Relaxed structures: La5Ag

In La5Ag, one Ag atom in 4 was replaced by Cu, Zn or Cd. All runs used one cell of 24 atoms, in which the atoms and the lattice relaxed.

La5Ag (P4/mmm), relaxed in r2SCAN (VASP):
{"group": "P4/mmm", "cell": {"a": 3.823, "c": 13.834}, "sites": [["Ag", "1d", 0.5, 0.5, 0.5], ["La", "1a", 0, 0, 0], ["La", "2g", 0, 0, 0.3648], ["La", "2h", 0.5, 0.5, 0.1867]]}

La5Ag (P4/mmm), relaxed in PBEsol (VASP):
{"group": "P4/mmm", "cell": {"a": 3.718, "c": 13.517}, "sites": [["Ag", "1d", 0.5, 0.5, 0.5], ["La", "1a", 0, 0, 0], ["La", "2g", 0, 0, 0.3623], ["La", "2h", 0.5, 0.5, 0.1849]]}

Cu substituting for Ag in La5Ag (P4/mmm), 1 in 4, relaxed in r2SCAN (VASP):
{"group": "I4/mmm", "cell": {"a": 7.607, "c": 27.762}, "sites": [["Ag", "2a", 0, 0, 0], ["Ag", "4c", 0, 0.5, 0], ["Cu", "2b", 0, 0, 0.5], ["La", "4e", 0, 0, 0.1513], ["La", "4e", 0, 0, 0.3411], ["La", "8f", 0.25, 0.25, 0.25], ["La", "8g", 0, 0.5, 0.158], ["La", "16m", 0.2439, 0.2439, 0.4341]]}

Cu substituting for Ag in La5Ag (P4/mmm), 1 in 4, relaxed in PBEsol (VASP):
{"group": "I4/mmm", "cell": {"a": 7.412, "c": 26.96}, "sites": [["Ag", "2a", 0, 0, 0], ["Ag", "4c", 0, 0.5, 0], ["Cu", "2b", 0, 0, 0.5], ["La", "4e", 0, 0, 0.1548], ["La", "4e", 0, 0, 0.3406], ["La", "8f", 0.25, 0.25, 0.25], ["La", "8g", 0, 0.5, 0.1573], ["La", "16m", 0.2447, 0.2447, 0.4325]]}

Zn substituting for Ag in La5Ag (P4/mmm), 1 in 4, relaxed in r2SCAN (VASP):
{"group": "I4/mmm", "cell": {"a": 7.602, "c": 28.036}, "sites": [["Ag", "2a", 0, 0, 0], ["Ag", "4c", 0, 0.5, 0], ["La", "4e", 0, 0, 0.1544], ["La", "4e", 0, 0, 0.3432], ["La", "8f", 0.25, 0.25, 0.25], ["La", "8g", 0, 0.5, 0.1586], ["La", "16m", 0.2477, 0.2477, 0.4331], ["Zn", "2b", 0, 0, 0.5]]}

Zn substituting for Ag in La5Ag (P4/mmm), 1 in 4, relaxed in PBEsol (VASP):
{"group": "I4/mmm", "cell": {"a": 7.406, "c": 27.263}, "sites": [["Ag", "2a", 0, 0, 0], ["Ag", "4c", 0, 0.5, 0], ["La", "4e", 0, 0, 0.1573], ["La", "4e", 0, 0, 0.3415], ["La", "8f", 0.25, 0.25, 0.25], ["La", "8g", 0, 0.5, 0.1583], ["La", "16m", 0.2483, 0.2483, 0.4316], ["Zn", "2b", 0, 0, 0.5]]}

Cd substituting for Ag in La5Ag (P4/mmm), 1 in 4, relaxed in r2SCAN (VASP):
{"group": "I4/mmm", "cell": {"a": 7.64, "c": 27.976}, "sites": [["Ag", "2a", 0, 0, 0], ["Ag", "4c", 0, 0.5, 0], ["Cd", "2b", 0, 0, 0.5], ["La", "4e", 0, 0, 0.1584], ["La", "4e", 0, 0, 0.3452], ["La", "8f", 0.25, 0.25, 0.25], ["La", "8g", 0, 0.5, 0.158], ["La", "16m", 0.2465, 0.2465, 0.0686]]}

Cd substituting for Ag in La5Ag (P4/mmm), 1 in 4, relaxed in PBEsol (VASP):
{"group": "I4/mmm", "cell": {"a": 7.426, "c": 27.401}, "sites": [["Ag", "2a", 0, 0, 0], ["Ag", "4c", 0, 0.5, 0], ["Cd", "2b", 0, 0, 0.5], ["La", "4e", 0, 0, 0.1601], ["La", "4e", 0, 0, 0.3433], ["La", "8f", 0.25, 0.25, 0.25], ["La", "8g", 0, 0.5, 0.1587], ["La", "16m", 0.2462, 0.2462, 0.0699]]}
